Crystal record: SrFe2HfO6 (Imm2)

This crystal was modelled from SrAl2HfO6 (Imm2; itself made from LaAlO3 by substitution) by replacing Al by Fe.

We optimised the atoms and lattice with plane-wave PBEsol, keeping the symmetry. For comparison we relaxed it with the machine-learned potential SevenNet-0.

Computing times, on virtual CPUs of a shared Intel Xeon (Granite Rapids) server
Method | k-points | One run
PBEsol | 8×8×8 | 2.1 min on 2 CPUs
SevenNet-0 | n/a | under 1 s on 1 CPU
One run is the wall time to compute the 10-atom cell from scratch, at fixed geometry with those k-points, plus any analysis of its bands, orbitals and charges, which differs between methods.

A machine-learned potential finds that this structure, once disturbed, distorts and gains at least 23 meV per atom. The density of states is a broadened average over interpolated bands, and can be 20% or more from the value at the Fermi level itself. PBEsol often misses the gap of magnetic compounds like this one. Bulk SrFe2HfO6 was computed with parallel spins. At its relaxed geometry under PBEsol, the lower of two antiparallel starts ends about 15 meV per magnetic atom lower, so the moment, gap and stability given are not the ground state's.

The crystal is orthorhombic (Imm2). Its primitive cell in POSCAR format:
SrFe2HfO6
1.0
-2.7192 3.7337 2.6351
2.7192 -3.7337 2.6351
2.7192 3.7337 -2.6351
O Fe Sr Hf
6 2 1 1
Direct
0.5892 0.5556 0.586
0.5892 0.0032 0.0336
0.9696 0.5556 0.9664
0.9696 0.0032 0.414
0.065 0.565 0.5
0.3442 0.3442 0
0.2478 0.503 0.7448
0.7581 0.503 0.2552
0.5081 0.0081 0.5
0.9592 0.9592 0

Formation energy (eV/atom): PBEsol gives −2.220
Spin moment per atom (μB): PBEsol gives 0.60
Volume per atom (Å³): PBEsol gives 10.70, SevenNet-0 gives 11.97
Density of states at E_F (states/eV per atom): PBEsol gives 0.53

It has no band gap in PBEsol.

At 0 K, SevenNet-0 finds it unstable, with imaginary vibration at the zone centre (down to 127i cm⁻¹).